Relaxed structures: Ru2CuAl3

Films of Ru2CuAl3 were cut with (001) or (100) faces. Each has the bulk's composition, and bare surfaces. Indices refer to the conventional cell of the ordered crystal (Pmma). On the cubic axes of the simpler crystal in which Cu and Ru aren't told apart, (001) is of the type {110} and (100) is of the type {110}. The in-plane lattice was held at the bulk's, and all atoms relaxed.

Ru2CuAl3 (Pmma), relaxed in PBEsol:
{"group": "Pmma", "cell": {"a": 4.155, "b": 3.001, "c": 12.618}, "sites": [["Al", "2e", 0.25, 0, 0.0828], ["Al", "2e", 0.25, 0, 0.4143], ["Al", "2e", 0.25, 0, 0.7431], ["Cu", "2f", 0.25, 0.5, 0.9126], ["Ru", "2f", 0.25, 0.5, 0.2418], ["Ru", "2f", 0.25, 0.5, 0.5817]]}

Ru2CuAl3 (Pmma), relaxed in r2SCAN+SOC:
{"group": "Pmma", "cell": {"a": 4.159, "b": 3.01, "c": 12.642}, "sites": [["Al", "2e", 0.25, 0, 0.0832], ["Al", "2e", 0.25, 0, 0.4144], ["Al", "2e", 0.25, 0, 0.743], ["Cu", "2f", 0.25, 0.5, 0.9134], ["Ru", "2f", 0.25, 0.5, 0.2414], ["Ru", "2f", 0.25, 0.5, 0.5821]]}

The (001) surface of Ru2CuAl3 (Pmma), 12.6 Å film, relaxed in r2SCAN:
12
Lattice="4.1582 0 0 0 3.01 0 0 0 23.5278" pbc="T T F"
Al 1.04 0 6.493
Cu 3.119 1.505 6.589
Ru 1.04 1.505 8.505
Al 3.119 0 8.691
Al 1.04 0 10.694
Ru 3.119 1.505 10.712
Al 3.119 0 12.834
Ru 1.04 1.505 12.816
Al 1.04 0 14.836
Ru 3.119 1.505 15.023
Cu 1.04 1.505 16.938
Al 3.119 0 17.035

The (001) surface of Ru2CuAl3 (Pmma), 12.6 Å film, relaxed in PBEsol:
12
Lattice="4.1548 0 0 0 3.0013 0 0 0 23.5278" pbc="T T F"
Al 1.039 0 6.496
Cu 3.116 1.501 6.602
Ru 1.039 1.501 8.517
Al 3.116 0 8.693
Al 1.039 0 10.695
Ru 3.116 1.501 10.718
Al 3.116 0 12.833
Ru 1.039 1.501 12.81
Al 1.039 0 14.835
Ru 3.116 1.501 15.011
Cu 1.039 1.501 16.926
Al 3.116 0 17.032

The (001) surface of Ru2CuAl3 (Pmma), 12.6 Å film, relaxed in r2SCAN+SOC:
12
Lattice="4.1589 0 0 0 3.0098 0 0 0 23.5278" pbc="T T F"
Al 1.04 0 6.494
Cu 3.119 1.505 6.588
Ru 1.04 1.505 8.507
Al 3.119 0 8.689
Al 1.04 0 10.694
Ru 3.119 1.505 10.713
Al 3.119 0 12.833
Ru 1.04 1.505 12.815
Al 1.04 0 14.839
Ru 3.119 1.505 15.02
Cu 1.04 1.505 16.94
Al 3.119 0 17.034

The (100) surface of Ru2CuAl3 (Pmma), 10.4 Å film, relaxed in r2SCAN:
30
Lattice="3.01 0 0 0 12.6426 0 0 0 21.3097" pbc="T T F"
Al 0 11.553 6.389
Al 0 3.266 6.538
Ru 1.505 5.307 6.491
Al 0 7.414 6.526
Ru 1.505 9.527 6.535
Cu 1.505 1.013 6.588
Al 0 1.062 8.597
Ru 1.505 3.076 8.578
Al 0 5.26 8.563
Ru 1.505 7.366 8.612
Al 0 9.419 8.561
Cu 1.505 11.562 8.554
Cu 1.505 1.13 10.655
Al 0 3.252 10.655
Ru 1.505 5.279 10.655
Al 0 7.409 10.655
Ru 1.505 9.605 10.655
Al 0 11.613 10.655
Al 0 1.062 12.713
Ru 1.505 3.076 12.732
Al 0 5.26 12.747
Ru 1.505 7.366 12.698
Al 0 9.419 12.748
Cu 1.505 11.562 12.756
Cu 1.505 1.013 14.722
Al 0 3.266 14.772
Ru 1.505 5.307 14.819
Al 0 7.414 14.784
Ru 1.505 9.527 14.775
Al 0 11.553 14.921

The (100) surface of Ru2CuAl3 (Pmma), 10.4 Å film, relaxed in PBEsol:
30
Lattice="3.0013 0 0 0 12.6177 0 0 0 21.3097" pbc="T T F"
Al 0 11.535 6.369
Al 0 3.256 6.529
Ru 1.501 5.302 6.507
Al 0 7.4 6.5
Cu 1.501 1.015 6.595
Ru 1.501 9.509 6.552
Al 0 1.054 8.6
Ru 1.501 3.069 8.58
Al 0 5.246 8.571
Ru 1.501 7.349 8.605
Al 0 9.403 8.572
Cu 1.501 11.535 8.551
Cu 1.501 1.133 10.655
Al 0 3.241 10.655
Ru 1.501 5.273 10.655
Al 0 7.395 10.655
Ru 1.501 9.583 10.655
Al 0 11.594 10.655
Al 0 1.054 12.71
Ru 1.501 3.069 12.729
Al 0 5.246 12.738
Ru 1.501 7.349 12.705
Al 0 9.403 12.738
Cu 1.501 11.535 12.759
Cu 1.501 1.015 14.715
Al 0 3.256 14.781
Ru 1.501 5.302 14.803
Al 0 7.4 14.81
Ru 1.501 9.509 14.758
Al 0 11.535 14.941

The (100) surface of Ru2CuAl3 (Pmma), 10.4 Å film, relaxed in r2SCAN+SOC:
30
Lattice="3.0098 0 0 0 12.6425 0 0 0 21.3097" pbc="T T F"
Al 0 11.555 6.388
Al 0 3.264 6.536
Ru 1.505 5.306 6.489
Al 0 7.414 6.523
Ru 1.505 9.528 6.535
Cu 1.505 1.013 6.587
Al 0 1.062 8.595
Ru 1.505 3.076 8.578
Al 0 5.259 8.562
Ru 1.505 7.365 8.61
Al 0 9.42 8.562
Cu 1.505 11.563 8.554
Cu 1.505 1.13 10.655
Al 0 3.252 10.655
Ru 1.505 5.281 10.655
Al 0 7.41 10.655
Ru 1.505 9.604 10.655
Al 0 11.612 10.655
Al 0 1.062 12.715
Ru 1.505 3.076 12.732
Al 0 5.259 12.748
Ru 1.505 7.365 12.7
Al 0 9.42 12.748
Cu 1.505 11.563 12.755
Cu 1.505 1.013 14.723
Al 0 3.264 14.773
Ru 1.505 5.306 14.821
Al 0 7.414 14.787
Ru 1.505 9.528 14.775
Al 0 11.555 14.921
